Relaxed structures: CoPt3Si8

In CoPt3Si8, every Co atom was replaced by Ni or Ir. Each began in the structure of CoPt3Si8, and the atoms and the lattice relaxed within its symmetry.

CoPt3Si8 (Pm-3m), relaxed in r2SCAN+rVV10 (our DFT code):
{"group": "Pm-3m", "cell": {"a": 5.636}, "sites": [["Co", "1b", 0.5, 0.5, 0.5], ["Pt", "3d", 0, 0, 0.5], ["Si", "8g", 0.2614, 0.2614, 0.2614]]}

CoPt3Si8 (Pm-3m), relaxed in MS-B86bl (VASP):
{"group": "Pm-3m", "cell": {"a": 5.652}, "sites": [["Co", "1b", 0.5, 0.5, 0.5], ["Pt", "3d", 0, 0, 0.5], ["Si", "8g", 0.2607, 0.2607, 0.2607]]}

CoPt3Si8 (Pm-3m), relaxed in vdW-DF2 (SIESTA):
{"group": "Pm-3m", "cell": {"a": 5.879}, "sites": [["Co", "1b", 0.5, 0.5, 0.5], ["Pt", "3d", 0, 0, 0.5], ["Si", "8g", 0.2623, 0.2623, 0.2623]]}

NiPt3Si8 (Pm-3m), relaxed in LDA (our DFT code):
{"group": "Pm-3m", "cell": {"a": 5.641}, "sites": [["Ni", "1b", 0.5, 0.5, 0.5], ["Pt", "3d", 0, 0, 0.5], ["Si", "8g", 0.2588, 0.2588, 0.2588]]}

NiPt3Si8 (Pm-3m), relaxed in r2SCAN+rVV10 (our DFT code):
{"group": "Pm-3m", "cell": {"a": 5.667}, "sites": [["Ni", "1b", 0.5, 0.5, 0.5], ["Pt", "3d", 0, 0, 0.5], ["Si", "8g", 0.2587, 0.2587, 0.2587]]}

NiPt3Si8 (Pm-3m), relaxed in MS-B86bl (VASP):
{"group": "Pm-3m", "cell": {"a": 5.682}, "sites": [["Ni", "1b", 0.5, 0.5, 0.5], ["Pt", "3d", 0, 0, 0.5], ["Si", "8g", 0.258, 0.258, 0.258]]}

NiPt3Si8 (Pm-3m), relaxed in HSE06 (our DFT code):
{"group": "Pm-3m", "cell": {"a": 5.666}, "sites": [["Ni", "1b", 0.5, 0.5, 0.5], ["Pt", "3d", 0, 0, 0.5], ["Si", "8g", 0.2583, 0.2583, 0.2583]]}

NiPt3Si8 (Pm-3m), relaxed in vdW-DF2 (SIESTA):
{"group": "Pm-3m", "cell": {"a": 5.917}, "sites": [["Ni", "1b", 0.5, 0.5, 0.5], ["Pt", "3d", 0, 0, 0.5], ["Si", "8g", 0.2589, 0.2589, 0.2589]]}

IrPt3Si8 (Pm-3m), relaxed in PBEsol (VASP):
{"group": "Pm-3m", "cell": {"a": 5.73}, "sites": [["Ir", "1b", 0.5, 0.5, 0.5], ["Pt", "3d", 0, 0, 0.5], ["Si", "8g", 0.2525, 0.2525, 0.2525]]}

IrPt3Si8 (Pm-3m), relaxed in LDA (our DFT code):
{"group": "Pm-3m", "cell": {"a": 5.699}, "sites": [["Ir", "1b", 0.5, 0.5, 0.5], ["Pt", "3d", 0, 0, 0.5], ["Si", "8g", 0.2526, 0.2526, 0.2526]]}

IrPt3Si8 (Pm-3m), relaxed in r2SCAN+rVV10 (our DFT code):
{"group": "Pm-3m", "cell": {"a": 5.724}, "sites": [["Ir", "1b", 0.5, 0.5, 0.5], ["Pt", "3d", 0, 0, 0.5], ["Si", "8g", 0.2527, 0.2527, 0.2527]]}

IrPt3Si8 (Pm-3m), relaxed in MS-B86bl (VASP):
{"group": "Pm-3m", "cell": {"a": 5.738}, "sites": [["Ir", "1b", 0.5, 0.5, 0.5], ["Pt", "3d", 0, 0, 0.5], ["Si", "8g", 0.2525, 0.2525, 0.2525]]}

IrPt3Si8 (Pm-3m), relaxed in HSE06 (our DFT code):
{"group": "Pm-3m", "cell": {"a": 5.72}, "sites": [["Ir", "1b", 0.5, 0.5, 0.5], ["Pt", "3d", 0, 0, 0.5], ["Si", "8g", 0.2527, 0.2527, 0.2527]]}

IrPt3Si8 (Pm-3m), relaxed in vdW-DF2 (SIESTA):
{"group": "Pm-3m", "cell": {"a": 5.961}, "sites": [["Ir", "1b", 0.5, 0.5, 0.5], ["Pt", "3d", 0, 0, 0.5], ["Si", "8g", 0.2534, 0.2534, 0.2534]]}
